Relaxed structures: Au5Ag4

Films of Au5Ag4 with (100) faces were cut to different thicknesses. Each has the bulk's composition, and bare surfaces. Indices refer to the conventional cell of the ordered crystal (I4/mmm). On the cubic axes of the simpler crystal in which Ag and Au aren't told apart, (100) is of the type {110}. The in-plane lattice was held at the bulk's, and all atoms relaxed.

Au5Ag4 (I4/mmm), relaxed in r2SCAN+D4:
{"group": "I4/mmm", "cell": {"a": 8.721, "c": 4.061}, "sites": [["Ag", "8i", 0, 0.3343, 0], ["Au", "2a", 0, 0, 0], ["Au", "8h", 0.1676, 0.1676, 0.5]]}

The (100) surface of Au5Ag4 (I4/mmm), 4.3 Å film, relaxed in r2SCAN:
9
Lattice="8.7554 0 0 0 4.0822 0 0 0 15.8951" pbc="T T F"
Ag 0 0 6.541
Au 2.921 0 6.543
Au 5.834 0 6.543
Ag 1.48 2.041 7.948
Au 4.378 2.041 7.948
Ag 7.275 2.041 7.948
Ag 0 0 9.354
Au 2.921 0 9.352
Au 5.834 0 9.352

The (100) surface of Au5Ag4 (I4/mmm), 4.3 Å film, relaxed in PBEsol:
9
Lattice="8.6489 0 0 0 4.0433 0 0 0 15.8951" pbc="T T F"
Ag 0 0 6.56
Au 2.888 0 6.558
Au 5.76 0 6.558
Ag 1.461 2.022 7.948
Au 4.324 2.022 7.948
Ag 7.188 2.022 7.948
Ag 0 0 9.335
Au 2.888 0 9.337
Au 5.76 0 9.337

The (100) surface of Au5Ag4 (I4/mmm), 4.3 Å film, relaxed in r2SCAN+D4:
9
Lattice="8.719 0 0 0 4.063 0 0 0 15.8951" pbc="T T F"
Ag 0 0 6.538
Au 2.907 0 6.538
Au 5.812 0 6.538
Ag 1.472 2.032 7.948
Au 4.36 2.032 7.948
Ag 7.247 2.032 7.948
Ag 0 0 9.357
Au 2.907 0 9.357
Au 5.812 0 9.357

The (100) surface of Au5Ag4 (I4/mmm), 8.6 Å film, relaxed in r2SCAN:
18
Lattice="8.7554 0 0 0 4.0822 0 0 0 20.2192" pbc="T T F"
Ag 0 0 6.477
Au 2.912 0 6.597
Au 5.844 0 6.597
Ag 1.454 2.041 7.824
Ag 7.301 2.041 7.824
Au 4.378 2.041 7.898
Ag 0 0 9.35
Au 2.928 0 9.463
Au 5.827 0 9.463
Au 1.449 2.041 10.756
Au 7.306 2.041 10.756
Ag 4.378 2.041 10.869
Au 0 0 12.321
Ag 2.924 0 12.395
Ag 5.832 0 12.395
Au 1.466 2.041 13.622
Au 7.289 2.041 13.622
Ag 4.378 2.041 13.742

The (100) surface of Au5Ag4 (I4/mmm), 8.6 Å film, relaxed in PBEsol:
18
Lattice="8.6489 0 0 0 4.0433 0 0 0 20.2192" pbc="T T F"
Ag 0 0 6.525
Au 2.884 0 6.628
Au 5.765 0 6.628
Ag 1.437 2.022 7.856
Au 4.324 2.022 7.928
Ag 7.212 2.022 7.856
Ag 0 0 9.36
Au 2.888 0 9.458
Au 5.761 0 9.458
Au 1.436 2.022 10.761
Au 7.213 2.022 10.761
Ag 4.324 2.022 10.859
Au 0 0 12.291
Ag 2.887 0 12.363
Ag 5.762 0 12.363
Au 1.441 2.022 13.591
Au 7.208 2.022 13.591
Ag 4.324 2.022 13.694

The (100) surface of Au5Ag4 (I4/mmm), 8.6 Å film, relaxed in r2SCAN+D4:
18
Lattice="8.719 0 0 0 4.063 0 0 0 20.2192" pbc="T T F"
Ag 0 0 6.477
Au 2.899 0 6.593
Au 5.82 0 6.593
Ag 1.448 2.032 7.833
Ag 7.271 2.032 7.833
Au 4.36 2.032 7.907
Ag 0 0 9.35
Au 2.915 0 9.46
Au 5.804 0 9.46
Au 1.444 2.032 10.759
Au 7.275 2.032 10.759
Ag 4.36 2.032 10.869
Au 0 0 12.312
Ag 2.912 0 12.386
Ag 5.807 0 12.386
Au 1.46 2.032 13.627
Au 7.259 2.032 13.627
Ag 4.36 2.032 13.742

The (100) surface of Au5Ag4 (I4/mmm), 13.0 Å film, relaxed in r2SCAN:
27
Lattice="8.7554 0 0 0 4.0822 0 0 0 24.5433" pbc="T T F"
Ag 0 0 6.462
Au 2.904 0 6.564
Au 5.851 0 6.564
Ag 1.448 2.041 7.826
Ag 7.308 2.041 7.826
Au 4.378 2.041 7.859
Ag 0 0 9.327
Au 2.911 0 9.41
Au 5.845 0 9.41
Au 1.45 2.041 10.797
Ag 4.378 2.041 10.821
Au 7.305 2.041 10.797
Au 0 0 12.272
Ag 2.924 0 12.272
Ag 5.831 0 12.272
Au 1.45 2.041 13.746
Ag 4.378 2.041 13.723
Au 7.305 2.041 13.746
Au 2.911 0 15.133
Au 5.845 0 15.133
Ag 0 0 15.216
Ag 1.448 2.041 16.717
Au 4.378 2.041 16.684
Ag 7.308 2.041 16.717
Au 2.904 0 17.979
Au 5.851 0 17.979
Ag 0 0 18.082

The (100) surface of Au5Ag4 (I4/mmm), 13.0 Å film, relaxed in PBEsol:
27
Lattice="8.6489 0 0 0 4.0433 0 0 0 24.5433" pbc="T T F"
Ag 0 0 6.543
Au 2.876 0 6.631
Au 5.773 0 6.631
Ag 1.433 2.022 7.89
Au 4.324 2.022 7.923
Ag 7.216 2.022 7.89
Ag 0 0 9.372
Au 2.873 0 9.443
Au 5.776 0 9.443
Au 1.436 2.022 10.823
Ag 4.324 2.022 10.84
Au 7.213 2.022 10.823
Au 0 0 12.272
Ag 2.891 0 12.272
Ag 5.758 0 12.272
Au 1.436 2.022 13.72
Ag 4.324 2.022 13.704
Au 7.213 2.022 13.72
Au 2.873 0 15.1
Au 5.776 0 15.1
Ag 0 0 15.171
Au 4.324 2.022 16.621
Ag 1.433 2.022 16.653
Ag 7.216 2.022 16.653
Au 2.876 0 17.912
Au 5.773 0 17.912
Ag 0 0 18

The (100) surface of Au5Ag4 (I4/mmm), 13.0 Å film, relaxed in r2SCAN+D4:
27
Lattice="8.719 0 0 0 4.063 0 0 0 24.5433" pbc="T T F"
Ag 0 0 6.473
Au 2.892 0 6.572
Au 5.827 0 6.572
Ag 1.441 2.032 7.846
Ag 7.278 2.032 7.846
Au 4.36 2.032 7.88
Ag 0 0 9.341
Au 2.898 0 9.419
Au 5.821 0 9.419
Au 1.446 2.032 10.806
Ag 4.36 2.032 10.828
Au 7.273 2.032 10.806
Au 0 0 12.272
Ag 2.914 0 12.272
Ag 5.805 0 12.272
Au 1.446 2.032 13.738
Ag 4.36 2.032 13.715
Au 7.273 2.032 13.738
Au 2.898 0 15.124
Au 5.821 0 15.124
Ag 0 0 15.202
Ag 1.441 2.032 16.697
Au 4.36 2.032 16.663
Ag 7.278 2.032 16.697
Au 2.892 0 17.972
Au 5.827 0 17.972
Ag 0 0 18.071

The (100) surface of Au5Ag4 (I4/mmm), 17.3 Å film, relaxed in r2SCAN:
36
Lattice="8.7554 0 0 0 4.0822 0 0 0 28.8674" pbc="T T F"
Ag 0 0 6.429
Au 2.905 0 6.532
Au 5.85 0 6.532
Ag 1.453 2.041 7.789
Au 4.378 2.041 7.829
Ag 7.303 2.041 7.789
Ag 0 0 9.292
Au 2.91 0 9.39
Au 5.846 0 9.39
Au 1.451 2.041 10.766
Ag 4.378 2.041 10.789
Au 7.304 2.041 10.766
Au 0 0 12.238
Ag 2.926 0 12.261
Ag 5.83 0 12.261
Au 1.467 2.041 13.705
Ag 4.378 2.041 13.699
Au 7.288 2.041 13.705
Ag 0 0 15.168
Au 2.911 0 15.163
Au 5.845 0 15.163
Ag 1.452 2.041 16.607
Au 4.378 2.041 16.629
Ag 7.304 2.041 16.607
Ag 0 0 18.079
Au 2.927 0 18.102
Au 5.829 0 18.102
Au 1.468 2.041 19.477
Au 7.287 2.041 19.477
Ag 4.378 2.041 19.575
Au 0 0 21.038
Ag 2.925 0 21.078
Ag 5.83 0 21.078
Au 1.472 2.041 22.335
Au 7.283 2.041 22.335
Ag 4.378 2.041 22.439

The (100) surface of Au5Ag4 (I4/mmm), 17.3 Å film, relaxed in PBEsol:
36
Lattice="8.6489 0 0 0 4.0433 0 0 0 28.8674" pbc="T T F"
Ag 0 0 6.523
Au 2.878 0 6.614
Au 5.771 0 6.614
Ag 1.437 2.022 7.871
Au 4.324 2.022 7.911
Ag 7.212 2.022 7.871
Ag 0 0 9.351
Au 2.875 0 9.44
Au 5.774 0 9.44
Au 1.434 2.022 10.81
Ag 4.324 2.022 10.833
Au 7.215 2.022 10.81
Au 0 0 12.265
Ag 2.891 0 12.286
Ag 5.758 0 12.286
Au 1.448 2.022 13.71
Ag 4.324 2.022 13.707
Au 7.201 2.022 13.71
Ag 0 0 15.16
Au 2.877 0 15.157
Au 5.772 0 15.157
Ag 1.434 2.022 16.581
Au 4.324 2.022 16.602
Ag 7.215 2.022 16.581
Ag 0 0 18.035
Au 2.89 0 18.057
Au 5.759 0 18.057
Au 1.45 2.022 19.427
Au 7.199 2.022 19.427
Ag 4.324 2.022 19.516
Au 0 0 20.956
Ag 2.888 0 20.997
Ag 5.761 0 20.997
Au 1.447 2.022 22.253
Ag 4.324 2.022 22.345
Au 7.202 2.022 22.253

The (100) surface of Au5Ag4 (I4/mmm), 17.3 Å film, relaxed in r2SCAN+D4:
36
Lattice="8.719 0 0 0 4.063 0 0 0 28.8674" pbc="T T F"
Ag 0 0 6.449
Au 2.893 0 6.547
Au 5.826 0 6.547
Ag 1.446 2.032 7.818
Ag 7.273 2.032 7.818
Au 4.36 2.032 7.86
Ag 0 0 9.313
Au 2.897 0 9.408
Au 5.822 0 9.408
Au 1.446 2.032 10.783
Ag 4.36 2.032 10.807
Au 7.273 2.032 10.783
Au 0 0 12.249
Ag 2.915 0 12.271
Ag 5.804 0 12.271
Au 1.461 2.032 13.708
Ag 4.36 2.032 13.702
Au 7.258 2.032 13.708
Ag 0 0 15.166
Au 2.898 0 15.159
Au 5.821 0 15.159
Ag 1.444 2.032 16.597
Au 4.36 2.032 16.618
Ag 7.275 2.032 16.597
Ag 0 0 18.06
Au 2.913 0 18.085
Au 5.806 0 18.085
Au 1.462 2.032 19.459
Au 7.257 2.032 19.459
Ag 4.36 2.032 19.555
Au 0 0 21.008
Ag 2.913 0 21.049
Ag 5.806 0 21.049
Au 1.466 2.032 22.321
Au 7.253 2.032 22.321
Ag 4.36 2.032 22.419
